Relaxed structures: InGaZnO4

In InGaZnO4, one Ga atom in 4 was replaced by As or Se. All runs used one cell of 28 atoms, in which the atoms and the lattice relaxed.

As substituting for Ga in InGaZnO4 (R3m), 1 in 4, relaxed in r2SCAN (VASP):
{"group": "R3m", "cell": {"a": 6.7, "c": 25.962}, "sites": [["As", "3a", 0, 0, 0.4288], ["Ga", "9b", 0.1675, 0.335, 0.765], ["In", "3a", 0, 0, 0.2159], ["In", "9b", 0.167, 0.3339, 0.5498], ["O", "3a", 0, 0, 0.0973], ["O", "3a", 0, 0, 0.3523], ["O", "3a", 0, 0, 0.5121], ["O", "3a", 0, 0, 0.9229], ["O", "9b", 0.0026, 0.5013, 0.9236], ["O", "9b", 0.1671, 0.3342, 0.8407], ["O", "9b", 0.1682, 0.3363, 0.6879], ["O", "9b", 0.1746, 0.3491, 0.4291], ["Zn", "3a", 0, 0, 0.9994], ["Zn", "9b", 0.1703, 0.3406, 0.3325]]}

As substituting for Ga in InGaZnO4 (R3m), 1 in 4, relaxed in PBEsol (VASP):
{"group": "R3m", "cell": {"a": 6.697, "c": 25.926}, "sites": [["As", "3a", 0, 0, 0.57], ["Ga", "9b", 0.0013, 0.5007, 0.5683], ["In", "3a", 0, 0, 0.7838], ["In", "9b", 0.0012, 0.5006, 0.7837], ["O", "3a", 0, 0, 0.0768], ["O", "3a", 0, 0, 0.4897], ["O", "3a", 0, 0, 0.6494], ["O", "3a", 0, 0, 0.9028], ["O", "9b", 0.0013, 0.5007, 0.4924], ["O", "9b", 0.0016, 0.5008, 0.6453], ["O", "9b", 0.0145, 0.5072, 0.9032], ["O", "9b", 0.1667, 0.3334, 0.4102], ["Zn", "3a", 0, 0, 0.0002], ["Zn", "9b", 0.0054, 0.5027, 0.001]]}

Se substituting for Ga in InGaZnO4 (R3m), 1 in 4, spin-polarized, relaxed in r2SCAN (VASP):
28
Lattice="-3.4018 5.8921 0 -3.306 -5.8368 0.002 -3.3404 -1.9286 8.5777" pbc="T T T"
Zn -3.418 0.005 0.04
Zn -3.361 -5.728 0.059
Zn -4.952 -2.971 0.059
O -5.04 2.997 1.909
O -5.043 -2.907 2.005
O -3.369 0.033 2.017
O -6.752 0.054 2.005
In -6.724 -1.903 3.033
In -3.353 -1.915 2.988
In -5.049 1.022 2.988
In -5.006 -4.84 3.098
O -3.273 -3.839 3.993
O -1.696 -0.973 4.111
O -5.07 -0.949 4.083
O -3.404 1.986 4.111
Ga -5.147 -0.993 6.047
Ga -6.687 -3.881 6.068
O -6.777 -1.934 6.088
O -3.457 -1.773 6.145
Ga -8.418 -0.883 6.068
O -4.977 0.861 6.145
O -5.148 -4.922 6.188
Se -6.399 2.212 6.156
O -6.711 -3.834 8.067
O -5.101 -0.967 8.079
O -8.389 -0.927 8.067
O -6.616 2.087 8.055
Zn -5.016 -4.845 8.487

Se substituting for Ga in InGaZnO4 (R3m), 1 in 4, spin-polarized, relaxed in PBEsol (VASP):
28
Lattice="-3.4015 5.8917 0 -3.2968 -5.8312 0.0083 -3.3423 -1.9297 8.5682" pbc="T T T"
Zn -3.41 0.01 0.028
Zn -3.351 -5.744 0.065
Zn -4.961 -2.954 0.065
O -5.051 2.99 1.927
O -5.024 -2.913 2.02
O -3.365 0.035 2.006
O -6.748 0.074 2.02
In -6.716 -1.899 3.032
In -3.348 -1.906 2.988
In -5.038 1.021 2.988
In -4.999 -4.836 3.101
O -3.258 -3.83 4.042
O -1.693 -0.968 4.105
O -5.066 -0.946 4.069
O -3.398 1.986 4.105
Ga -5.147 -0.993 6.039
Ga -6.683 -3.882 6.072
O -6.774 -1.932 6.087
O -3.462 -1.775 6.11
Ga -8.416 -0.879 6.072
O -4.982 0.856 6.11
Se -6.407 2.207 6.109
O -5.125 -4.909 6.178
O -6.705 -3.838 8.063
O -5.091 -0.961 8.069
O -8.39 -0.92 8.063
O -6.63 2.078 8.089
Zn -4.996 -4.834 8.487
